Crystal record: CdCo3O4 (R3m)

CdCo3O4 was derived from CdZn3O4 (R3m; itself made from ZnO by substitution) by replacing Zn by Co.

Our DFT code relaxed the cell in r2SCAN, with our DFT code's soft PAW datasets, plane waves to 500 eV, Gaussian smearing of 0.1 eV. That geometry also served for PBEsol+U (VASP; U = 3.32 eV on Co d, U = 7 eV on Cu d, U = 5 eV on Zn d). A copy was also relaxed with PBEsol (our DFT code).

Computing times, on virtual CPUs of a shared AMD EPYC server
Method | k-points | One run
r2SCAN (our DFT code) | 13×13×13 | 2.4 min on 4 CPUs
r2SCAN (VASP) | 13×13×13 | not given
PBEsol (our DFT code) | 13×13×13 | 2.4 min on 2 CPUs
PBEsol+U (VASP) | 13×13×13 | not given
HISS (our DFT code) | 7×7×7 | 71 s on 8 CPUs
HSE06 (our DFT code) | 12×12×12 | 2 min on 16 CPUs
PBEsol+DMFT (w2dynamics) | 12×12×12 | not given
One run is the wall time to compute the 8-atom cell from scratch, at fixed geometry with those k-points, plus any analysis of its bands, orbitals and charges, which differs between methods. DMFT's k-points and times are for primitive cells, which can have fewer atoms, and one run covers its bands and all the iterations of its loop.

r2SCAN often misses the gap of magnetic compounds like this one. The density of states is a broadened average over interpolated bands, and can be 20% or more from the value at the Fermi level itself. Bulk CdCo3O4 was computed with parallel spins. At its relaxed geometry under PBEsol, the lower of two antiparallel starts ends about 35 meV per magnetic atom lower, so the moment, gap and stability given are not the ground state's. A review of the runs doubts the density of states from r2SCAN (our DFT code), as the average over energy may be far from the value at the Fermi level itself, and can even change the other way.

The crystal is trigonal (R3m). Its primitive cell in POSCAR format:
CdCo3O4
1.0
0.4838 -2.8 1.6406
-0.4838 2.8 1.6406
-10.5967 -2.7922 -1.6406
O Co Cd
4 3 1
Direct
0.6959 0.3917 0.0876
0.4404 0.8807 0.3211
0.1855 0.3711 0.5566
0.9307 0.8614 0.7921
0.7545 0.509 0.2635
0.5 0.0001 0.5001
0.2453 0.4906 0.7359
0.9977 0.9954 0.9932

At 0 K, the machine-learned potential PET-OMat-S finds no imaginary vibration in a supercell of 32 atoms.

Property | r2SCAN | PBEsol | PBEsol+U
Formation energy (eV/atom) | −1.056 | −0.677 | n/a
Spin moment per atom (μB) | 1.13 | 1.07 | 1.12
Volume per atom (Å³) | 12.72 | 11.94 | n/a
Density of states at E_F (states/eV per atom) | 0.54 | 0.87 | 0.04

It has no band gap in r2SCAN, and the states at the Fermi level are mainly Co d. Local-orbital LDA in the program SIESTA disagrees on the density of states at E_F, giving 1.16 states/eV per atom. Dynamical mean-field theory (PBEsol+DMFT in w2dynamics; U = 8.1 eV and J = 0.88 eV on Co d; a static U of 8 eV on O p) describes the paramagnet at 600 K. Such results depend on U and J, and a gap is typically 0.6 eV off. The paramagnet is an insulator, whose gap is set by a wide band with few states. It has a gap of about 1.5 eV and unscreened d moments of up to 2.9 μB.